Relaxed structures: Ga2AlN3

In Ga2AlN3, every Ga atom was replaced by B, Sc or In. Each began in the structure of Ga2AlN3, and the atoms and the lattice relaxed within its symmetry.

B2AlN3 (R3), relaxed in PBE:
{"group": "R3", "cell": {"a": 4.8, "c": 13.537}, "sites": [["Al", "3a", 0, 0, 0.0075], ["Al", "3a", 0, 0, 0.3295], ["B", "3a", 0, 0, 0.6731], ["B", "9b", 0.0151, 0.6722, 0.4965], ["N", "3a", 0, 0, 0.1932], ["N", "3a", 0, 0, 0.5418], ["N", "3a", 0, 0, 0.8696], ["N", "9b", 0.0406, 0.6764, 0.3819]]}

In2AlN3 (R3), relaxed in PBE:
{"group": "R3", "cell": {"a": 5.919, "c": 16.695}, "sites": [["Al", "3a", 0, 0, 0.002], ["Al", "3a", 0, 0, 0.6651], ["In", "3a", 0, 0, 0.3318], ["In", "9b", 0.0013, 0.6744, 0.8334], ["N", "3a", 0, 0, 0.1174], ["N", "3a", 0, 0, 0.4591], ["N", "3a", 0, 0, 0.7786], ["N", "9b", 0.0363, 0.6999, 0.6319]]}

Sc2AlN3 (R3), held on the lattice of Ga2AlN3, relaxed in PBE:
{"group": "R3", "cell": {"a": 5.52, "c": 15.531}, "sites": [["Al", "3a", 0, 0, 0.0039], ["Al", "3a", 0, 0, 0.6643], ["N", "3a", 0, 0, 0.1249], ["N", "3a", 0, 0, 0.4561], ["N", "3a", 0, 0, 0.7821], ["N", "9b", 0.0297, 0.6927, 0.6313], ["Sc", "3a", 0, 0, 0.3289], ["Sc", "9b", 0.0089, 0.6705, 0.4986]]}
